Relaxed structures: In6Al7

In In6Al7, one In atom in 24 (16-fold site) was replaced by Hg or Pb. All runs used one cell of 52 atoms, in which the atoms and the lattice relaxed.

In6Al7 (R-3m), relaxed in r2SCAN (VASP) (doubtful):
{"group": "R-3m", "cell": {"a": 5.648, "c": 29.482}, "sites": [["Al", "3a", 0, 0, 0], ["Al", "18h", 0.001, 0.5005, 0.588], ["In", "6c", 0, 0, 0.1659], ["In", "6c", 0, 0, 0.3416], ["In", "6c", 0, 0, 0.4481]]}

In6Al7 (R-3m), relaxed in SG4 (VASP):
{"group": "R-3m", "cell": {"a": 5.554, "c": 30.226}, "sites": [["Al", "3a", 0, 0, 0], ["Al", "18h", 0.001, 0.5005, 0.4104], ["In", "6c", 0, 0, 0.1659], ["In", "6c", 0, 0, 0.3445], ["In", "6c", 0, 0, 0.4505]]}

In6Al7 (R-3m), relaxed in r2SCAN+SOC (our DFT code):
{"group": "R-3m", "cell": {"a": 5.645, "c": 29.501}, "sites": [["Al", "3a", 0, 0, 0], ["Al", "18h", 0.0009, 0.5005, 0.588], ["In", "6c", 0, 0, 0.1659], ["In", "6c", 0, 0, 0.3415], ["In", "6c", 0, 0, 0.4481]]}

In6Al7 (R-3m), relaxed in HSE06 (our DFT code):
{"group": "R-3m", "cell": {"a": 5.607, "c": 30.587}, "sites": [["Al", "3a", 0, 0, 0], ["Al", "18h", 0.0005, 0.5003, 0.4104], ["In", "6c", 0, 0, 0.1658], ["In", "6c", 0, 0, 0.3436], ["In", "6c", 0, 0, 0.4502]]}

Hg substituting for In (16-fold site) in In6Al7 (R-3m), 1 in 24, relaxed in r2SCAN (our DFT code):
{"group": "R3m", "cell": {"a": 11.34, "c": 29.291}, "sites": [["Al", "3a", 0, 0, 0.5003], ["Al", "9b", 0.0016, 0.5008, 0.5005], ["Al", "9b", 0.0834, 0.1668, 0.5787], ["Al", "9b", 0.0844, 0.1688, 0.7527], ["Al", "9b", 0.1658, 0.0829, 0.2448], ["Al", "9b", 0.1666, 0.0833, 0.4215], ["Al", "18c", 0.0012, 0.2526, 0.9132], ["Al", "18c", 0.0847, 0.4178, 0.7556], ["Hg", "3a", 0, 0, 0.833], ["In", "3a", 0, 0, 0.0469], ["In", "3a", 0, 0, 0.1557], ["In", "3a", 0, 0, 0.3341], ["In", "3a", 0, 0, 0.6654], ["In", "3a", 0, 0, 0.9396], ["In", "9b", 0.0008, 0.5004, 0.9494], ["In", "9b", 0.001, 0.5005, 0.0533], ["In", "9b", 0.1667, 0.3334, 0.9997], ["In", "9b", 0.1682, 0.3365, 0.1758], ["In", "9b", 0.1683, 0.3367, 0.6678], ["In", "9b", 0.1705, 0.3409, 0.4933]]}

Hg substituting for In (16-fold site) in In6Al7 (R-3m), 1 in 24, relaxed in PBEsol (our DFT code):
{"group": "R3m", "cell": {"a": 11.204, "c": 29.878}, "sites": [["Al", "3a", 0, 0, 0], ["Al", "9b", 0.0828, 0.1657, 0.256], ["Al", "9b", 0.0836, 0.1671, 0.0775], ["Al", "9b", 0.1666, 0.0833, 0.745], ["Al", "9b", 0.1672, 0.0836, 0.9226], ["Al", "9b", 0.1673, 0.3346, 0.3329], ["Al", "18c", 0.0002, 0.2514, 0.5883], ["Al", "18c", 0.084, 0.417, 0.077], ["Hg", "3a", 0, 0, 0.6613], ["In", "3a", 0, 0, 0.1655], ["In", "3a", 0, 0, 0.3453], ["In", "3a", 0, 0, 0.4531], ["In", "3a", 0, 0, 0.556], ["In", "3a", 0, 0, 0.8349], ["In", "9b", 0.0005, 0.5003, 0.1654], ["In", "9b", 0.0006, 0.5003, 0.6558], ["In", "9b", 0.0049, 0.5024, 0.3429], ["In", "9b", 0.1667, 0.3334, 0.1674], ["In", "9b", 0.1667, 0.3334, 0.883], ["In", "9b", 0.1669, 0.3338, 0.7821]]}

Hg substituting for In (16-fold site) in In6Al7 (R-3m), 1 in 24, relaxed in SG4 (VASP):
{"group": "R3m", "cell": {"a": 11.226, "c": 29.555}, "sites": [["Al", "3a", 0, 0, 0.4999], ["Al", "9b", 0.0829, 0.1657, 0.7556], ["Al", "9b", 0.0836, 0.1673, 0.5776], ["Al", "9b", 0.1667, 0.0833, 0.2452], ["Al", "9b", 0.1673, 0.3346, 0.8329], ["Al", "9b", 0.1674, 0.0837, 0.4224], ["Al", "18c", 0.0001, 0.2512, 0.0881], ["Al", "18c", 0.0839, 0.417, 0.5774], ["Hg", "3a", 0, 0, 0.1611], ["In", "3a", 0, 0, 0.0561], ["In", "3a", 0, 0, 0.3349], ["In", "3a", 0, 0, 0.6655], ["In", "3a", 0, 0, 0.8456], ["In", "3a", 0, 0, 0.9529], ["In", "9b", 0.0008, 0.5004, 0.6654], ["In", "9b", 0.004, 0.502, 0.8432], ["In", "9b", 0.1667, 0.3334, 0.3831], ["In", "9b", 0.1667, 0.3335, 0.6674], ["In", "9b", 0.1668, 0.3336, 0.4889], ["In", "9b", 0.1668, 0.3337, 0.282]]}

Hg substituting for In (16-fold site) in In6Al7 (R-3m), 1 in 24, relaxed in r2SCAN+SOC (our DFT code):
{"group": "R3m", "cell": {"a": 11.33, "c": 29.314}, "sites": [["Al", "3a", 0, 0, 0.0004], ["Al", "9b", 0.0043, 0.5022, 0.0006], ["Al", "9b", 0.0834, 0.1668, 0.0787], ["Al", "9b", 0.0847, 0.1694, 0.2517], ["Al", "9b", 0.1657, 0.0828, 0.7443], ["Al", "9b", 0.1664, 0.0832, 0.9215], ["Al", "18c", 0.0014, 0.2536, 0.4136], ["Al", "18c", 0.0849, 0.418, 0.2561], ["Hg", "3a", 0, 0, 0.3302], ["In", "3a", 0, 0, 0.165], ["In", "3a", 0, 0, 0.4367], ["In", "3a", 0, 0, 0.5459], ["In", "3a", 0, 0, 0.655], ["In", "3a", 0, 0, 0.8337], ["In", "9b", 0.0013, 0.5006, 0.4498], ["In", "9b", 0.0018, 0.5009, 0.5538], ["In", "9b", 0.1671, 0.3343, 0.5], ["In", "9b", 0.169, 0.338, 0.676], ["In", "9b", 0.1694, 0.3389, 0.1679], ["In", "9b", 0.1718, 0.3437, 0.9939]]}

Hg substituting for In (16-fold site) in In6Al7 (R-3m), 1 in 24, relaxed in HSE06 (our DFT code):
{"group": "R3m", "cell": {"a": 11.386, "c": 29.649}, "sites": [["Al", "3a", 0, 0, 0.5], ["Al", "9b", 0.0836, 0.1671, 0.5777], ["Al", "9b", 0.0836, 0.1672, 0.7545], ["Al", "9b", 0.1659, 0.0829, 0.2449], ["Al", "9b", 0.1669, 0.3337, 0.8338], ["Al", "9b", 0.167, 0.0835, 0.422], ["Al", "18c", 0.0005, 0.2515, 0.9121], ["Al", "18c", 0.084, 0.4171, 0.7558], ["Hg", "3a", 0, 0, 0.8376], ["In", "3a", 0, 0, 0.0479], ["In", "3a", 0, 0, 0.1557], ["In", "3a", 0, 0, 0.335], ["In", "3a", 0, 0, 0.665], ["In", "3a", 0, 0, 0.9428], ["In", "9b", 0.0002, 0.5001, 0.052], ["In", "9b", 0.0005, 0.5002, 0.6655], ["In", "9b", 0.1668, 0.3335, 0.2829], ["In", "9b", 0.1675, 0.335, 0.6683], ["In", "9b", 0.1676, 0.3352, 0.1766], ["In", "9b", 0.1698, 0.3397, 0.4913]]}

Pb substituting for In (16-fold site) in In6Al7 (R-3m), 1 in 24, relaxed in r2SCAN (our DFT code) (doubtful):
{"group": "R3m", "cell": {"a": 11.257, "c": 29.905}, "sites": [["Al", "3a", 0, 0, 0.5033], ["Al", "9b", 0.0012, 0.5006, 0.4986], ["Al", "9b", 0.0833, 0.1667, 0.5811], ["Al", "9b", 0.0848, 0.1696, 0.751], ["Al", "9b", 0.1657, 0.0829, 0.424], ["Al", "9b", 0.1666, 0.0833, 0.2442], ["Al", "18c", 0.0003, 0.25, 0.088], ["Al", "18c", 0.0013, 0.2515, 0.9113], ["In", "3a", 0, 0, 0.05], ["In", "3a", 0, 0, 0.1561], ["In", "3a", 0, 0, 0.3348], ["In", "3a", 0, 0, 0.666], ["In", "3a", 0, 0, 0.9472], ["In", "9b", 0.0007, 0.5004, 0.9499], ["In", "9b", 0.0031, 0.5016, 0.0526], ["In", "9b", 0.012, 0.506, 0.843], ["In", "9b", 0.0175, 0.5087, 0.1597], ["In", "9b", 0.1682, 0.3365, 0.9991], ["In", "9b", 0.1698, 0.3395, 0.6669], ["Pb", "3a", 0, 0, 0.8364]]}

Pb substituting for In (16-fold site) in In6Al7 (R-3m), 1 in 24, relaxed in PBEsol (our DFT code):
{"group": "R3m", "cell": {"a": 11.147, "c": 30.339}, "sites": [["Al", "3a", 0, 0, 0.5008], ["Al", "9b", 0.0837, 0.1674, 0.578], ["Al", "9b", 0.0837, 0.1675, 0.7541], ["Al", "9b", 0.1662, 0.0831, 0.2443], ["Al", "9b", 0.167, 0.0835, 0.4232], ["Al", "9b", 0.1678, 0.3355, 0.8328], ["Al", "18c", 0.0007, 0.2504, 0.0891], ["Al", "18c", 0.0832, 0.4162, 0.5773], ["In", "3a", 0, 0, 0.0502], ["In", "3a", 0, 0, 0.1561], ["In", "3a", 0, 0, 0.3345], ["In", "3a", 0, 0, 0.6657], ["In", "3a", 0, 0, 0.9514], ["In", "9b", 0.0009, 0.5004, 0.05], ["In", "9b", 0.0033, 0.5017, 0.8444], ["In", "9b", 0.0077, 0.5038, 0.1563], ["In", "9b", 0.1668, 0.3337, 0.9993], ["In", "9b", 0.1669, 0.3338, 0.2842], ["In", "9b", 0.1675, 0.3349, 0.6671], ["Pb", "3a", 0, 0, 0.8421]]}

Pb substituting for In (16-fold site) in In6Al7 (R-3m), 1 in 24, relaxed in SG4 (VASP):
{"group": "R3m", "cell": {"a": 11.113, "c": 30.326}, "sites": [["Al", "3a", 0, 0, 0.4996], ["Al", "9b", 0.0025, 0.5012, 0.5004], ["Al", "9b", 0.0831, 0.1662, 0.7558], ["Al", "9b", 0.0836, 0.1671, 0.5769], ["Al", "9b", 0.1673, 0.0836, 0.2454], ["Al", "9b", 0.1674, 0.0837, 0.4225], ["Al", "18c", 0.0004, 0.2505, 0.0895], ["Al", "18c", 0.0836, 0.4162, 0.5773], ["In", "3a", 0, 0, 0.0483], ["In", "3a", 0, 0, 0.3343], ["In", "3a", 0, 0, 0.6656], ["In", "3a", 0, 0, 0.8443], ["In", "3a", 0, 0, 0.9499], ["In", "9b", 0.0003, 0.5001, 0.334], ["In", "9b", 0.0006, 0.5003, 0.049], ["In", "9b", 0.0013, 0.5006, 0.6662], ["In", "9b", 0.167, 0.3339, 0.2837], ["In", "9b", 0.1679, 0.3357, 0.4885], ["In", "9b", 0.17, 0.3399, 0.1777], ["Pb", "3a", 0, 0, 0.157]]}

Pb substituting for In (16-fold site) in In6Al7 (R-3m), 1 in 24, relaxed in r2SCAN+SOC (our DFT code):
{"group": "R3m", "cell": {"a": 11.259, "c": 29.878}, "sites": [["Al", "3a", 0, 0, 0.5038], ["Al", "9b", 0.0017, 0.5008, 0.4986], ["Al", "9b", 0.0833, 0.1667, 0.5815], ["Al", "9b", 0.085, 0.1701, 0.7505], ["Al", "9b", 0.1657, 0.0828, 0.4243], ["Al", "9b", 0.1664, 0.0832, 0.244], ["Al", "18c", 0.0003, 0.2499, 0.088], ["Al", "18c", 0.0014, 0.2518, 0.9114], ["In", "3a", 0, 0, 0.0495], ["In", "3a", 0, 0, 0.1557], ["In", "3a", 0, 0, 0.3349], ["In", "3a", 0, 0, 0.6661], ["In", "3a", 0, 0, 0.9462], ["In", "9b", 0.0013, 0.5006, 0.9499], ["In", "9b", 0.0035, 0.5018, 0.0529], ["In", "9b", 0.0126, 0.5063, 0.843], ["In", "9b", 0.0177, 0.5089, 0.1601], ["In", "9b", 0.1684, 0.3367, 0.9992], ["In", "9b", 0.1702, 0.3403, 0.6667], ["Pb", "3a", 0, 0, 0.835]]}

Pb substituting for In (16-fold site) in In6Al7 (R-3m), 1 in 24, relaxed in HSE06 (our DFT code):
{"group": "R3m", "cell": {"a": 11.225, "c": 30.664}, "sites": [["Al", "3a", 0, 0, 0.0009], ["Al", "9b", 0.0836, 0.1672, 0.0778], ["Al", "9b", 0.0839, 0.1677, 0.2542], ["Al", "9b", 0.1664, 0.0832, 0.744], ["Al", "9b", 0.1668, 0.0834, 0.9234], ["Al", "9b", 0.1674, 0.3348, 0.3328], ["Al", "18c", 0.0005, 0.2503, 0.5894], ["Al", "18c", 0.0831, 0.4163, 0.0772], ["In", "3a", 0, 0, 0.1659], ["In", "3a", 0, 0, 0.4508], ["In", "3a", 0, 0, 0.5499], ["In", "3a", 0, 0, 0.656], ["In", "3a", 0, 0, 0.8346], ["In", "9b", 0.0008, 0.5004, 0.5502], ["In", "9b", 0.0042, 0.5021, 0.3442], ["In", "9b", 0.0083, 0.5042, 0.6567], ["In", "9b", 0.167, 0.334, 0.7842], ["In", "9b", 0.167, 0.334, 0.4993], ["In", "9b", 0.1678, 0.3355, 0.1671], ["Pb", "3a", 0, 0, 0.341]]}
